Relaxed structures: CoAl

The Al and Co atoms of CoAl were arranged in different patterns on the sites that they share. All patterns used one cell of 8 atoms, and the atoms and the lattice relaxed.

CoAl (Imma), spin-polarized, unstable to distortion according to a learned potential, relaxed in PBE (GPAW):
{"group": "Imma", "cell": {"a": 5.155, "b": 7.658, "c": 4.925}, "sites": [["Al", "4b", 0, 0, 0.5], ["Al", "4d", 0.25, 0.25, 0.75], ["Co", "4a", 0, 0, 0], ["Co", "4c", 0.25, 0.25, 0.25]]}
